Relaxed structures: Li2CaHfF8

In Li2CaHfF8, one Li atom in 4 (site 2 of 2) was replaced by Zn or Pb. All runs used one cell of 24 atoms, in which the atoms and the lattice relaxed.

Li2CaHfF8 (I-4), relaxed in HSE06:
{"group": "I-4", "cell": {"a": 5.116, "c": 10.546}, "sites": [["Ca", "2b", 0, 0, 0.5], ["F", "8g", 0.1464, 0.711, 0.911], ["F", "8g", 0.1858, 0.2137, 0.3197], ["Hf", "2d", 0, 0.5, 0.75], ["Li", "2a", 0, 0, 0], ["Li", "2c", 0, 0.5, 0.25]]}

Li2CaHfF8 (I-4), relaxed in PBEsol:
{"group": "I-4", "cell": {"a": 5.102, "c": 10.462}, "sites": [["Ca", "2b", 0, 0, 0.5], ["F", "8g", 0.1481, 0.7109, 0.9113], ["F", "8g", 0.1858, 0.214, 0.3206], ["Hf", "2d", 0, 0.5, 0.75], ["Li", "2a", 0, 0, 0], ["Li", "2c", 0, 0.5, 0.25]]}

Li2CaHfF8 (I-4), relaxed in r2SCAN:
{"group": "I-4", "cell": {"a": 5.09, "c": 10.497}, "sites": [["Ca", "2a", 0, 0, 0], ["F", "8g", 0.1468, 0.7125, 0.4111], ["F", "8g", 0.1844, 0.2143, 0.8203], ["Hf", "2c", 0, 0.5, 0.25], ["Li", "2b", 0, 0, 0.5], ["Li", "2d", 0, 0.5, 0.75]]}

Li2CaHfF8 (I-4), relaxed in r2SCAN+rVV10:
{"group": "I-4", "cell": {"a": 5.064, "c": 10.461}, "sites": [["Ca", "2a", 0, 0, 0], ["F", "8g", 0.1471, 0.7138, 0.4111], ["F", "8g", 0.1834, 0.2151, 0.8207], ["Hf", "2c", 0, 0.5, 0.25], ["Li", "2b", 0, 0, 0.5], ["Li", "2d", 0, 0.5, 0.75]]}

Zn substituting for Li (site 2 of 2) in Li2CaHfF8 (I-4), 1 in 4, spin-polarized, relaxed in HSE06:
24
Lattice="-2.7033 2.6298 5.2325 2.7033 -2.6298 5.2325 5.2705 5.1238 0" pbc="T T T"
F 0.794 1.543 0.848
F 4.596 3.629 0.942
Hf 5.305 2.528 2.65
Zn 2.669 -0.034 3.177
F 0.714 0.837 3.223
F 4.065 4.065 3.367
F -1.21 1.999 4.249
F 1.142 3.193 4.249
F 4.307 1.732 4.343
F 6.302 3.324 4.343
Li 2.67 -2.592 5.206
Li 2.669 2.524 5.206
Ca 0.055 5.153 5.242
Ca 5.147 5.163 5.242
F 1.841 1.019 6.08
F 3.309 4.056 6.175
F -0.999 1.056 7.148
F 4.317 1.063 7.053
F 6.292 3.993 7.053
F 0.93 4.136 7.148
Hf 2.669 -0.034 7.743
Li 5.305 2.528 7.836
F 1.922 1.725 8.456
F 3.841 3.621 8.6

Zn substituting for Li (site 2 of 2) in Li2CaHfF8 (I-4), 1 in 4, spin-polarized, relaxed in PBEsol:
24
Lattice="-2.6957 2.6178 5.1934 2.6957 -2.6178 5.1934 5.2324 5.0762 0" pbc="T T T"
F 0.785 1.531 0.818
F 4.559 3.594 0.94
Hf 5.272 2.498 2.636
Li 2.576 5.116 2.599
Zn 2.656 -0.04 3.195
F 0.713 0.816 3.186
F 4.024 4.021 3.363
F -1.203 1.973 4.214
F 1.124 3.183 4.214
F 4.283 1.691 4.324
F 6.262 3.305 4.324
Li 2.66 2.505 5.147
Li 7.885 2.492 5.147
Ca 0.046 5.105 5.207
Ca 5.107 5.127 5.207
F 1.831 1.007 6.011
F 3.289 4.02 6.134
F 4.303 1.046 6.988
F 6.241 3.951 6.988
F -0.986 1.063 7.1
F 0.907 4.093 7.1
Hf 2.656 -0.04 7.672
F 1.903 1.722 8.38
F 3.825 3.594 8.556

Zn substituting for Li (site 2 of 2) in Li2CaHfF8 (I-4), 1 in 4, spin-polarized, relaxed in r2SCAN:
24
Lattice="-2.6831 2.5989 5.2209 2.6831 -2.5989 5.2209 5.2293 5.0617 0" pbc="T T T"
F 0.797 1.51 0.832
F 4.562 3.593 0.956
Hf 5.264 2.497 2.657
Zn 2.649 -0.034 3.219
F 0.691 0.792 3.185
F 4.001 4.012 3.382
F -1.21 1.984 4.226
F 1.142 3.146 4.226
F 4.282 1.697 4.35
F 6.245 3.296 4.35
Li 2.67 2.488 5.174
Li 7.857 2.506 5.174
Ca 0.066 5.068 5.231
Ca 5.095 5.123 5.231
F 1.818 1.021 6.053
F 3.282 3.999 6.177
F 4.295 1.055 7.017
F 6.232 3.938 7.017
F -0.97 1.065 7.155
F 0.902 4.065 7.155
Hf 2.649 -0.034 7.703
Li 5.264 2.497 7.819
F 1.924 1.739 8.406
F 3.843 3.581 8.603

Zn substituting for Li (site 2 of 2) in Li2CaHfF8 (I-4), 1 in 4, spin-polarized, relaxed in r2SCAN+rVV10:
24
Lattice="-2.6648 2.5748 5.2073 2.6648 -2.5748 5.2073 5.2077 5.0293 0" pbc="T T T"
F 0.802 1.489 0.824
F 4.542 3.582 0.963
Hf 5.238 2.485 2.658
Zn 2.634 -0.03 3.23
F 0.673 0.763 3.163
F 3.961 3.983 3.388
F -1.209 1.978 4.208
F 1.148 3.111 4.208
F 4.266 1.683 4.347
F 6.21 3.286 4.347
Li 2.671 2.47 5.155
Li 7.806 2.499 5.155
Ca 0.086 5.016 5.216
Ca 5.061 5.103 5.216
F 1.802 1.025 6.031
F 3.27 3.962 6.17
F 4.278 1.057 6.988
F 6.198 3.912 6.988
F -0.956 1.06 7.145
F 0.895 4.029 7.145
Hf 2.634 -0.03 7.672
Li 5.238 2.485 7.791
F 1.931 1.751 8.371
F 3.851 3.561 8.595

Pb substituting for Li (site 2 of 2) in Li2CaHfF8 (I-4), 1 in 4, spin-polarized, relaxed in HSE06:
24
Lattice="-2.6572 2.8055 5.1603 2.6572 -2.8055 5.1603 5.4357 5.7317 0" pbc="T T T"
F 0.984 1.852 1.031
F 3.659 2.13 1.865
Hf 0.03 2.836 2.597
Hf 5.405 2.896 2.586
Pb 2.688 0.03 2.679
F 0.424 0.901 3.331
F 4.243 4.5 3.303
F -1.402 2.598 4.02
F 1.463 3.073 4.02
F 4.364 2.094 4.25
F 6.447 3.698 4.25
Ca 5.451 0.349 5.211
Ca 5.359 5.443 5.211
Li 2.582 -2.605 5.305
Li 2.793 2.665 5.305
F 3.318 4.484 6.055
F 2.178 6.919 6.055
F 1.734 1.014 6.191
F 4.254 1.44 6.869
F 6.556 4.352 6.869
F 4.495 6.467 7.026
Li 5.405 2.896 7.703
F 2.294 1.964 8.491
F 3.911 4.097 8.463

Pb substituting for Li (site 2 of 2) in Li2CaHfF8 (I-4), 1 in 4, spin-polarized, relaxed in PBEsol:
24
Lattice="-2.6316 2.793 5.1316 2.6316 -2.793 5.1316 5.3872 5.71 0" pbc="T T T"
F 0.995 1.843 1.016
F 3.605 2.119 1.859
Hf 0.031 2.824 2.577
Hf 5.356 2.886 2.572
Pb 2.663 0.031 2.663
F 0.418 0.892 3.32
F 4.199 4.486 3.292
F -1.399 2.578 3.988
F 1.461 3.07 3.988
F 4.313 2.087 4.228
F 6.399 3.685 4.228
Ca 5.4 0.356 5.179
Ca 5.313 5.416 5.179
Li 2.564 -2.582 5.297
Li 2.762 2.644 5.297
F 3.298 4.464 6.019
F 2.151 6.894 6.019
F 1.698 1.012 6.148
F 4.204 1.449 6.816
F 6.509 4.323 6.816
F 4.476 6.446 6.991
Li 5.356 2.886 7.657
F 3.882 4.079 8.424
F 2.276 1.963 8.452

Pb substituting for Li (site 2 of 2) in Li2CaHfF8 (I-4), 1 in 4, spin-polarized, relaxed in r2SCAN+rVV10:
24
Lattice="-2.613 2.7699 5.1339 2.613 -2.7699 5.1339 5.3476 5.6614 0" pbc="T T T"
F 0.981 1.82 0.975
F 3.545 2.15 1.908
Hf 5.317 2.861 2.604
Pb 2.643 0.03 2.665
F 0.407 0.871 3.277
F 4.133 4.455 3.31
F -1.386 2.558 3.991
F 1.447 3.043 3.991
F 4.29 2.057 4.255
F 6.344 3.665 4.255
Ca 5.398 0.316 5.169
Ca 5.237 5.406 5.169
Li 2.546 -2.558 5.299
Li 2.741 2.619 5.299
F 3.228 4.404 6.043
F 2.18 6.858 6.043
F 1.693 1.011 6.109
F 4.187 1.426 6.812
F 6.447 4.296 6.812
F 4.476 6.342 7.042
Li 5.317 2.861 7.643
Hf 2.643 0.03 7.684
F 2.267 1.96 8.411
F 3.888 4.037 8.444
